Relaxed structures: YSc3In2N6

In YSc3In2N6, every In atom was replaced by Al or Ga. Each began in the structure of YSc3In2N6, and the atoms and the lattice relaxed within its symmetry.

YSc3In2N6 (P2/m), relaxed in PBEsol (our DFT code):
{"group": "P2/m", "cell": {"a": 5.666, "b": 3.253, "c": 7.917, "beta": 90.3}, "sites": [["In", "2n", 0.3317, 0.5, 0.833], ["N", "1b", 0, 0.5, 0], ["N", "1d", 0.5, 0, 0], ["N", "2m", 0.1521, 0, 0.6635], ["N", "2n", 0.313, 0.5, 0.3295], ["Sc", "1f", 0, 0.5, 0.5], ["Sc", "2m", 0.1618, 0, 0.1643], ["Y", "1g", 0.5, 0, 0.5]]}

YSc3In2N6 (P2/m), relaxed in vdW-DF3-opt2 (Quantum ESPRESSO):
{"group": "P2/m", "cell": {"a": 5.697, "b": 3.271, "c": 7.96, "beta": 90.27}, "sites": [["In", "2n", 0.3316, 0.5, 0.8328], ["N", "1b", 0, 0.5, 0], ["N", "1d", 0.5, 0, 0], ["N", "2m", 0.1514, 0, 0.663], ["N", "2n", 0.3126, 0.5, 0.3297], ["Sc", "1f", 0, 0.5, 0.5], ["Sc", "2m", 0.1618, 0, 0.1644], ["Y", "1g", 0.5, 0, 0.5]]}

YSc3In2N6 (P2/m), relaxed in rVV10 (VASP):
{"group": "P2/m", "cell": {"a": 5.763, "b": 3.307, "c": 8.053, "beta": 90.3}, "sites": [["In", "2n", 0.3316, 0.5, 0.8334], ["N", "1b", 0, 0.5, 0], ["N", "1d", 0.5, 0, 0], ["N", "2m", 0.1517, 0, 0.6629], ["N", "2n", 0.3128, 0.5, 0.3301], ["Sc", "1f", 0, 0.5, 0.5], ["Sc", "2m", 0.1611, 0, 0.1652], ["Y", "1g", 0.5, 0, 0.5]]}

YSc3In2N6 (P2/m), relaxed in r2SCAN+SOC (our DFT code):
{"group": "P2/m", "cell": {"a": 5.692, "b": 3.27, "c": 7.965, "beta": 90.24}, "sites": [["In", "2n", 0.3315, 0.5, 0.8341], ["N", "1b", 0, 0.5, 0], ["N", "1d", 0.5, 0, 0], ["N", "2m", 0.153, 0, 0.6645], ["N", "2n", 0.3144, 0.5, 0.329], ["Sc", "1f", 0, 0.5, 0.5], ["Sc", "2m", 0.162, 0, 0.1646], ["Y", "1g", 0.5, 0, 0.5]]}

YSc3Al2N6 (P2/m), relaxed in PBEsol (our DFT code):
{"group": "P2/m", "cell": {"a": 5.449, "b": 3.132, "c": 7.66, "beta": 90.21}, "sites": [["Al", "2n", 0.3304, 0.5, 0.8375], ["N", "1b", 0, 0.5, 0], ["N", "1d", 0.5, 0, 0], ["N", "2m", 0.1679, 0, 0.6823], ["N", "2n", 0.327, 0.5, 0.3207], ["Sc", "1f", 0, 0.5, 0.5], ["Sc", "2m", 0.1679, 0, 0.1582], ["Y", "1g", 0.5, 0, 0.5]]}

YSc3Al2N6 (P2/m), relaxed in vdW-DF3-opt2 (Quantum ESPRESSO):
{"group": "P2/m", "cell": {"a": 5.472, "b": 3.148, "c": 7.699, "beta": 90.18}, "sites": [["Al", "2n", 0.331, 0.5, 0.8375], ["N", "1b", 0, 0.5, 0], ["N", "1d", 0.5, 0, 0], ["N", "2m", 0.1674, 0, 0.6819], ["N", "2n", 0.3276, 0.5, 0.3203], ["Sc", "1f", 0, 0.5, 0.5], ["Sc", "2m", 0.1676, 0, 0.1583], ["Y", "1g", 0.5, 0, 0.5]]}

YSc3Al2N6 (P2/m), relaxed in rVV10 (VASP):
{"group": "P2/m", "cell": {"a": 5.532, "b": 3.177, "c": 7.773, "beta": 90.26}, "sites": [["Al", "2n", 0.329, 0.5, 0.8373], ["N", "1b", 0, 0.5, 0], ["N", "1d", 0.5, 0, 0], ["N", "2m", 0.1691, 0, 0.6831], ["N", "2n", 0.3265, 0.5, 0.3215], ["Sc", "1f", 0, 0.5, 0.5], ["Sc", "2m", 0.1686, 0, 0.1582], ["Y", "1g", 0.5, 0, 0.5]]}

YSc3Al2N6 (P2/m), relaxed in r2SCAN+SOC (our DFT code):
{"group": "P2/m", "cell": {"a": 5.469, "b": 3.148, "c": 7.701, "beta": 90.14}, "sites": [["Al", "2n", 0.3309, 0.5, 0.8375], ["N", "1b", 0, 0.5, 0], ["N", "1d", 0.5, 0, 0], ["N", "2m", 0.1685, 0, 0.6828], ["N", "2n", 0.3286, 0.5, 0.3202], ["Sc", "1f", 0, 0.5, 0.5], ["Sc", "2m", 0.1682, 0, 0.1578], ["Y", "1g", 0.5, 0, 0.5]]}

YSc3Ga2N6 (P2/m), unstable to distortion according to a learned potential, relaxed in PBEsol (our DFT code):
{"group": "P2/m", "cell": {"a": 5.542, "b": 3.161, "c": 7.701, "beta": 90.7}, "sites": [["Ga", "2n", 0.3235, 0.5, 0.8346], ["N", "1b", 0, 0.5, 0], ["N", "1d", 0.5, 0, 0], ["N", "2m", 0.1641, 0, 0.6779], ["N", "2n", 0.3151, 0.5, 0.3269], ["Sc", "1f", 0, 0.5, 0.5], ["Sc", "2m", 0.1703, 0, 0.1583], ["Y", "1g", 0.5, 0, 0.5]]}

YSc3Ga2N6 (P2/m), unstable to distortion according to a learned potential, relaxed in r2SCAN (our DFT code):
{"group": "P2/m", "cell": {"a": 5.572, "b": 3.174, "c": 7.747, "beta": 90.79}, "sites": [["Ga", "2n", 0.3204, 0.5, 0.8361], ["N", "1b", 0, 0.5, 0], ["N", "1d", 0.5, 0, 0], ["N", "2m", 0.1657, 0, 0.6796], ["N", "2n", 0.3142, 0.5, 0.3276], ["Sc", "1f", 0, 0.5, 0.5], ["Sc", "2m", 0.1712, 0, 0.1589], ["Y", "1g", 0.5, 0, 0.5]]}

YSc3Ga2N6 (P2/m), unstable to distortion according to a learned potential, relaxed in vdW-DF3-opt2 (Quantum ESPRESSO):
{"group": "P2/m", "cell": {"a": 5.58, "b": 3.177, "c": 7.741, "beta": 90.82}, "sites": [["Ga", "2n", 0.321, 0.5, 0.8348], ["N", "1b", 0, 0.5, 0], ["N", "1d", 0.5, 0, 0], ["N", "2m", 0.1639, 0, 0.6779], ["N", "2n", 0.3132, 0.5, 0.3279], ["Sc", "1f", 0, 0.5, 0.5], ["Sc", "2m", 0.1711, 0, 0.1586], ["Y", "1g", 0.5, 0, 0.5]]}

YSc3Ga2N6 (P2/m), unstable to distortion according to a learned potential, relaxed in rVV10 (VASP):
{"group": "P2/m", "cell": {"a": 5.654, "b": 3.213, "c": 7.837, "beta": 90.96}, "sites": [["Ga", "2n", 0.3191, 0.5, 0.8355], ["N", "1b", 0, 0.5, 0], ["N", "1d", 0.5, 0, 0], ["N", "2m", 0.1642, 0, 0.6775], ["N", "2n", 0.3118, 0.5, 0.3292], ["Sc", "1f", 0, 0.5, 0.5], ["Sc", "2m", 0.1713, 0, 0.1595], ["Y", "1g", 0.5, 0, 0.5]]}

YSc3Ga2N6 (P2/m), unstable to distortion according to a learned potential, relaxed in r2SCAN+SOC (our DFT code):
{"group": "P2/m", "cell": {"a": 5.574, "b": 3.173, "c": 7.747, "beta": 90.83}, "sites": [["Ga", "2n", 0.3196, 0.5, 0.8363], ["N", "1b", 0, 0.5, 0], ["N", "1d", 0.5, 0, 0], ["N", "2m", 0.1659, 0, 0.6798], ["N", "2n", 0.3135, 0.5, 0.3279], ["Sc", "1f", 0, 0.5, 0.5], ["Sc", "2m", 0.1714, 0, 0.159], ["Y", "1g", 0.5, 0, 0.5]]}

YSc3Ga2N6 (P2/m), held on the lattice of YSc3In2N6, relaxed in HSE06 (our DFT code):
{"group": "P2/m", "cell": {"a": 5.673, "b": 3.261, "c": 7.944, "beta": 90.19}, "sites": [["Ga", "2n", 0.3049, 0.5, 0.8387], ["N", "1b", 0, 0.5, 0], ["N", "1d", 0.5, 0, 0], ["N", "2m", 0.1661, 0, 0.682], ["N", "2n", 0.3085, 0.5, 0.3329], ["Sc", "1f", 0, 0.5, 0.5], ["Sc", "2m", 0.1764, 0, 0.162], ["Y", "1g", 0.5, 0, 0.5]]}

YSc3Ga2N6 (P2/m), held on the lattice of YSc3In2N6, relaxed in PBEsol (our DFT code):
{"group": "P2/m", "cell": {"a": 5.666, "b": 3.253, "c": 7.917, "beta": 90.3}, "sites": [["Ga", "2n", 0.3089, 0.5, 0.8371], ["N", "1b", 0, 0.5, 0], ["N", "1d", 0.5, 0, 0], ["N", "2m", 0.1643, 0, 0.6799], ["N", "2n", 0.3092, 0.5, 0.3321], ["Sc", "1f", 0, 0.5, 0.5], ["Sc", "2m", 0.1748, 0, 0.1612], ["Y", "1g", 0.5, 0, 0.5]]}

YSc3Ga2N6 (P2/m), held on the lattice of YSc3In2N6, relaxed in r2SCAN (our DFT code):
{"group": "P2/m", "cell": {"a": 5.692, "b": 3.27, "c": 7.965, "beta": 90.24}, "sites": [["Ga", "2n", 0.3014, 0.5, 0.8391], ["N", "1b", 0, 0.5, 0], ["N", "1d", 0.5, 0, 0], ["N", "2m", 0.1658, 0, 0.6825], ["N", "2n", 0.307, 0.5, 0.3337], ["Sc", "1f", 0, 0.5, 0.5], ["Sc", "2m", 0.1777, 0, 0.1622], ["Y", "1g", 0.5, 0, 0.5]]}

YSc3Ga2N6 (P2/m), held on the lattice of YSc3In2N6, relaxed in vdW-DF3-opt2 (Quantum ESPRESSO):
{"group": "P2/m", "cell": {"a": 5.697, "b": 3.271, "c": 7.96, "beta": 90.27}, "sites": [["Ga", "2n", 0.3077, 0.5, 0.8366], ["N", "1b", 0, 0.5, 0], ["N", "1d", 0.5, 0, 0], ["N", "2m", 0.1631, 0, 0.679], ["N", "2n", 0.3088, 0.5, 0.3324], ["Sc", "1f", 0, 0.5, 0.5], ["Sc", "2m", 0.1756, 0, 0.1612], ["Y", "1g", 0.5, 0, 0.5]]}

YSc3Ga2N6 (P2/m), held on the lattice of YSc3In2N6, relaxed in rVV10 (VASP):
{"group": "P2/m", "cell": {"a": 5.763, "b": 3.307, "c": 8.054, "beta": 90.31}, "sites": [["Ga", "2n", 0.3064, 0.5, 0.8372], ["N", "1b", 0, 0.5, 0], ["N", "1d", 0.5, 0, 0], ["N", "2m", 0.1629, 0, 0.6785], ["N", "2n", 0.3081, 0.5, 0.3333], ["Sc", "1f", 0, 0.5, 0.5], ["Sc", "2m", 0.1758, 0, 0.1621], ["Y", "1g", 0.5, 0, 0.5]]}

YSc3Ga2N6 (P2/m), held on the lattice of YSc3In2N6, relaxed in r2SCAN+SOC (our DFT code):
{"group": "P2/m", "cell": {"a": 5.692, "b": 3.27, "c": 7.965, "beta": 90.24}, "sites": [["Ga", "2n", 0.3014, 0.5, 0.8391], ["N", "1b", 0, 0.5, 0], ["N", "1d", 0.5, 0, 0], ["N", "2m", 0.1658, 0, 0.6825], ["N", "2n", 0.307, 0.5, 0.3337], ["Sc", "1f", 0, 0.5, 0.5], ["Sc", "2m", 0.1777, 0, 0.1622], ["Y", "1g", 0.5, 0, 0.5]]}
